Tetragonal LiZnAsO4 from first principles

LiZnAsO4 was modelled from LiMnAsO4 (I-4; itself made from LiMnPO4 by substitution) by replacing Mn by Zn.

The geometry is from PBE (VASP, 520 eV cutoff) under symmetry constraints. Values from the machine-learned potential PET-OMat-S follow a separate relaxation.

Computing times, on virtual CPUs of a shared server
Method | k-points | One run
PBE (VASP) | 11×11×11 | 3.2 min on 2 CPUs
PET-OMat-S | n/a | under 1 s on 1 CPU
One run is the wall time to compute the 7-atom cell from scratch, at fixed geometry with those k-points, plus any analysis of its bands, orbitals and charges, which differs between methods.

Band gap (eV): PBE gives 2.99
Formation energy (eV/atom): PBE gives −1.587
Volume per atom (Å³): PBE gives 13.47, PET-OMat-S gives 13.44
Bulk modulus (GPa): PET-OMat-S gives 54
Harmonic-mean electron mass (m_e): PBE gives 0.471
Harmonic-mean hole mass (m_e): PBE gives 3.36

In PBE the gap is indirect; the valence edge is mainly O p.

At 0 K, PET-OMat-S finds no imaginary vibration in a supercell of 56 atoms.

The crystal is tetragonal (I-4). Its primitive cell in JSON:
{"lattice_angstrom": [[3.9646, 0.0, 3.4484], [3.9646, 0.0, -3.4484], [-3.9646, 3.4484, 0.0]], "species": ["Li", "O", "O", "O", "O", "Zn", "As"], "fractional": [[0.5, 0.5, 0.0], [0.5821, 0.0777, 0.909], [0.3268, 0.4179, 0.4955], [0.1687, 0.6732, 0.091], [0.9223, 0.8313, 0.5045], [0.0, 0.0, 0.0], [0.25, 0.75, 0.5]]}

Li has 4 O at 2.03 Å; Zn has 4 O at 2.00 Å; As has 4 O at 1.73 Å.